Relaxed structures: K2CdGe

Hydrostatic pressure was applied to K2CdGe. The atoms and the lattice relaxed at each pressure.

K2CdGe (Cmcm), relaxed in HSE06 (VASP):
{"group": "Cmcm", "cell": {"a": 10.617, "b": 8.186, "c": 6.359}, "sites": [["Cd", "4a", 0, 0, 0], ["Ge", "4c", 0, 0.2546, 0.25], ["K", "8g", 0.1715, 0.3617, 0.75]]}

K2CdGe (Cmcm), relaxed in SCAN+rVV10 (VASP):
{"group": "Cmcm", "cell": {"a": 10.432, "b": 8.039, "c": 6.237}, "sites": [["Cd", "4a", 0, 0, 0], ["Ge", "4c", 0, 0.2565, 0.25], ["K", "8g", 0.1709, 0.3599, 0.75]]}

K2CdGe (Cmcm), at 1 GPa, relaxed in HSE06 (VASP):
{"group": "Cmcm", "cell": {"a": 10.403, "b": 8.074, "c": 6.233}, "sites": [["Cd", "4a", 0, 0, 0], ["Ge", "4c", 0, 0.2587, 0.25], ["K", "8g", 0.1715, 0.3623, 0.75]]}

K2CdGe (Cmcm), at 1 GPa, relaxed in PBEsol (VASP):
{"group": "Cmcm", "cell": {"a": 10.229, "b": 7.981, "c": 6.084}, "sites": [["Cd", "4a", 0, 0, 0], ["Ge", "4c", 0, 0.2629, 0.25], ["K", "8g", 0.172, 0.3607, 0.75]]}

K2CdGe (Cmcm), at 1 GPa, relaxed in r2SCAN (VASP):
{"group": "Cmcm", "cell": {"a": 10.319, "b": 8.055, "c": 6.144}, "sites": [["Cd", "4a", 0, 0, 0], ["Ge", "4c", 0, 0.2599, 0.25], ["K", "8g", 0.1708, 0.3617, 0.75]]}

K2CdGe (Cmcm), at 1 GPa, relaxed in SCAN+rVV10 (VASP):
{"group": "Cmcm", "cell": {"a": 10.191, "b": 7.935, "c": 6.153}, "sites": [["Cd", "4a", 0, 0, 0], ["Ge", "4c", 0, 0.2588, 0.25], ["K", "8g", 0.1711, 0.3614, 0.75]]}

K2CdGe (Cmcm), at 2 GPa, relaxed in HSE06 (VASP):
{"group": "Cmcm", "cell": {"a": 10.233, "b": 7.986, "c": 6.131}, "sites": [["Cd", "4a", 0, 0, 0], ["Ge", "4c", 0, 0.2619, 0.25], ["K", "8g", 0.1715, 0.3627, 0.75]]}

K2CdGe (Cmcm), at 2 GPa, relaxed in PBEsol (VASP):
{"group": "Cmcm", "cell": {"a": 10.067, "b": 7.894, "c": 5.992}, "sites": [["Cd", "4a", 0, 0, 0], ["Ge", "4c", 0, 0.2662, 0.25], ["K", "8g", 0.1722, 0.3611, 0.75]]}

K2CdGe (Cmcm), at 2 GPa, relaxed in r2SCAN (VASP):
{"group": "Cmcm", "cell": {"a": 10.158, "b": 7.968, "c": 6.055}, "sites": [["Cd", "4a", 0, 0, 0], ["Ge", "4c", 0, 0.2629, 0.25], ["K", "8g", 0.171, 0.3622, 0.75]]}

K2CdGe (Cmcm), at 2 GPa, relaxed in SCAN+rVV10 (VASP):
{"group": "Cmcm", "cell": {"a": 10.053, "b": 7.846, "c": 6.039}, "sites": [["Cd", "4a", 0, 0, 0], ["Ge", "4c", 0, 0.2637, 0.25], ["K", "8g", 0.1714, 0.3617, 0.75]]}

K2CdGe (Cmcm), at 3 GPa, relaxed in HSE06 (VASP):
{"group": "Cmcm", "cell": {"a": 10.093, "b": 7.908, "c": 6.047}, "sites": [["Cd", "4a", 0, 0, 0], ["Ge", "4c", 0, 0.2648, 0.25], ["K", "8g", 0.1717, 0.3628, 0.75]]}

K2CdGe (Cmcm), at 3 GPa, relaxed in PBEsol (VASP):
{"group": "Cmcm", "cell": {"a": 9.928, "b": 7.826, "c": 5.918}, "sites": [["Cd", "4a", 0, 0, 0], ["Ge", "4c", 0, 0.2686, 0.25], ["K", "8g", 0.1724, 0.3615, 0.75]]}

K2CdGe (Cmcm), at 3 GPa, relaxed in r2SCAN (VASP):
{"group": "Cmcm", "cell": {"a": 10.021, "b": 7.896, "c": 5.981}, "sites": [["Cd", "4a", 0, 0, 0], ["Ge", "4c", 0, 0.2653, 0.25], ["K", "8g", 0.1711, 0.3625, 0.75]]}

K2CdGe (Cmcm), at 3 GPa, relaxed in SCAN+rVV10 (VASP):
{"group": "Cmcm", "cell": {"a": 9.945, "b": 7.798, "c": 5.95}, "sites": [["Cd", "4a", 0, 0, 0], ["Ge", "4c", 0, 0.2655, 0.25], ["K", "8g", 0.1715, 0.3622, 0.75]]}
